Orthorhombic HfZr3Mo2Si4 from first principles

HfZr3Mo2Si4 was built from Hf2MoSi2 (P4/mbm) by replacing 75% of the Hf by Zr in an ordered pattern, then rearranging the Zr and Hf atoms into a pattern of space group Imma.

How was it computed?
Our DFT code relaxed the cell in r2SCAN, with our DFT code's soft PAW datasets, plane waves to 500 eV, Gaussian smearing of 0.1 eV. That geometry also served for the hybrid HSE06 (our DFT code). A copy was also relaxed with PBEsol (our DFT code) and the machine-learned potential PET-OMat-S.

Computing times, on virtual CPUs of a shared AMD EPYC server
Method | k-points | One run
r2SCAN (our DFT code) | 5×5×5 | 2.1 min on 1 CPU
r2SCAN (GPAW) | 5×5×5 | not given
PBEsol (our DFT code) | 5×5×5 | 75 s on 1 CPU
HSE06 (our DFT code) | 5×5×5 | 76 s on 12 CPUs
PET-OMat-S | n/a | under 1 s on 1 CPU
One run is the wall time to compute the 20-atom cell from scratch, at fixed geometry with those k-points, plus any analysis of its bands, orbitals and charges, which differs between methods.

HSE06 tends to make a metal's bands too wide and its moments too large, so a GGA is often nearer to measurement. The density of states is a broadened average over interpolated bands, and can be 20% or more from the value at the Fermi level itself.

Where are the atoms?
Orthorhombic, Imma (No. 74), with a = 7.568 Å, b = 9.480 Å, c = 9.469 Å
Si 8g (1/4, 0.123, 1/4), 8i (0.249, 1/4, 0.622)
Mo 8f (0.253, 0, 0)
Zr 8h (0, 0.575, 0.250), 4e (0, 1/4, 0.075)
Hf 4e (0, 1/4, 0.424)

What does the calculation predict?
Formation energy (eV/atom): r2SCAN gives −0.839, PBEsol gives −0.858, PET-OMat-S gives −0.795
Volume per atom (Å³): r2SCAN gives 16.98, PBEsol gives 16.63, PET-OMat-S gives 17.07
Bulk modulus (GPa): PET-OMat-S gives 159
Density of states within 0.4 eV of E_F (states/eV per atom): r2SCAN gives 0.36, HSE06 gives 0.28, PBEsol gives 0.40

It has no band gap in r2SCAN, and the states at the Fermi level are mainly Mo d and Zr d. It has none in HSE06 either.

What is known of its stability?
At 0 K, PET-OMat-S finds no imaginary vibration at the zone centre.